Ba2CaTi3O9 (Cmmm)

The starting structure is that of BaTiO3 (Pm-3m), with 1/3 of the Ba replaced by Ca in one ordered arrangement.

We optimised the atoms and lattice with plane-wave PBEsol, keeping the symmetry. We then ran the hybrid HSE06+D3(BJ)-ATM on the result. For comparison we relaxed it with the machine-learned potential MACE-MPA-0+D3(BJ).

Computing times, on virtual CPUs of a shared Intel Xeon (Granite Rapids) server
Method | k-points | One run
PBEsol | 5×5×6 | 37 s on 1 CPU
r2SCAN | 5×5×6 | 72 s on 1 CPU
HSE06+D3(BJ)-ATM | 3×3×3 | 4.3 min on 1 CPU
MACE-MPA-0+D3(BJ) | n/a | under 1 s on 1 CPU
One run is the wall time to compute the 15-atom cell from scratch, at fixed geometry with those k-points, plus any analysis of its bands, orbitals and charges, which differs between methods.

A machine-learned potential finds that this structure, once disturbed, distorts and gains at least 19 meV per atom. The HSE06+D3(BJ)-ATM k-mesh misses a band edge, which was reached by a step of 0.08 eV along the PBEsol bands.

Band gap (eV): PBEsol gives 1.81, HSE06+D3(BJ)-ATM gives 3.29
Formation energy (eV/atom): PBEsol gives −3.204, MACE-MPA-0+D3(BJ) gives −3.309
Volume per atom (Å³): PBEsol gives 12.12, MACE-MPA-0+D3(BJ) gives 12.42
Bulk modulus (GPa): PBEsol gives 183, MACE-MPA-0+D3(BJ) gives 183

In PBEsol the gap is indirect; the valence edge is mainly O p; the conduction edge is mainly Ti d.

At 0 K, PBEsol finds it unstable, with imaginary vibration at the zone centre (down to 156i cm⁻¹).

The crystal is orthorhombic (Cmmm). Its primitive cell in POSCAR format:
Ba2CaTi3O9
1.0
0 2.7831 -8.3165
0 2.7831 8.3165
3.9272 0 0
O Ca Ti Ba
9 1 3 2
Direct
0.5 0 0
0 0.5 0
0.339 0.661 0.5
0.8257 0.6642 0
0.3358 0.1743 0
0.661 0.339 0.5
0.1743 0.3358 0
0.6642 0.8257 0
0 0 0.5
0.5 0.5 0.5
0.3362 0.6638 0
0.6638 0.3362 0
0 0 0
0.1668 0.8332 0.5
0.8332 0.1668 0.5